Computed properties of Na4H4TeS3 (Cm)

Na4H4TeS3 was built from KHTe (P1) by replacing 75% of the Te by S in an ordered pattern, then replacing K by Rb, then replacing Rb by Na.

We optimised the atoms and lattice with plane-wave HSE06 in our DFT code, keeping the symmetry. For comparison we relaxed it with r2SCAN (our DFT code) and the machine-learned potential MACE-MPA-0+D3(BJ).

Computing times, on virtual CPUs of a shared Intel Xeon server
Method | k-points | One run
HSE06 (our DFT code) | 3×3×3 | 2.3 min on 1 CPU
r2SCAN (our DFT code) | 5×5×5 | 2.5 min on 1 CPU
MS1 (VASP) | 5×5×5 | not given
r2SCAN+D3(BJ) (our DFT code) | 5×5×5 | 74 s on 1 CPU
DD-PBE0 (our DFT code) | 3×3×3 | 1.8 min on 1 CPU
MACE-MPA-0+D3(BJ) | n/a | under 1 s on 1 CPU
One run is the wall time to compute the 12-atom cell from scratch, at fixed geometry with those k-points, plus any analysis of its bands, orbitals and charges, which differs between methods. One run of DD-PBE0 (our DFT code) leaves out the run for its permittivity. Semilocal runs correct the energies, forces and stresses of HSE06 (our DFT code) for a coarse k-mesh, and a single run's time leaves them out.

A machine-learned potential finds that this structure, once disturbed, distorts and gains at least 10 meV per atom. Spin-orbit coupling is left out of the properties listed below, though the crystal holds Te. The formation energy's elemental references include the S8 molecule. The HSE06 k-mesh is coarse, which can put its gap about 0.05 eV off.

The crystal is monoclinic (Cm). Its primitive cell in POSCAR format:
Na4H4TeS3
1.0
-2.434 4.1332 -0.0658
-2.1206 -3.9503 5.162
5.2289 0.3874 5.7754
H Na S Te
4 4 3 1
Direct
0.0494 0.6309 0.2922
0.598 0.2073 0.8127
0.4416 0.2073 0.8127
0.8933 0.6309 0.2922
0.0167 0.0178 0.996
0.4963 0.4821 0.491
0.271 0.9203 0.602
0.752 0.4826 0.0018
0.411 0.7369 0.0654
0.916 0.2048 0.6076
0.1131 0.4641 0.7425
0.642 0.996 0.2683

Method | Band gap (eV) | Formation energy (eV/atom) | Volume per atom (Å³) | Harmonic-mean electron mass (m_e)
HSE06 | 1.65 | −0.516 | 18.44 | n/a
r2SCAN | 1.00 | −0.574 | 18.23 | 0.284
MACE-MPA-0+D3(BJ) | n/a | −0.565 | 18.25 | n/a

In HSE06 the gap is indirect. The hybrid DD-PBE0 in our DFT code disagrees on the band gap, giving 2.18 eV. Local-orbital BLYP+D3 in the program SIESTA disagrees on the formation energy, giving −0.729 eV/atom.

At 0 K, HSE06 finds it unstable, with imaginary vibration at the zone centre (down to 251i cm⁻¹).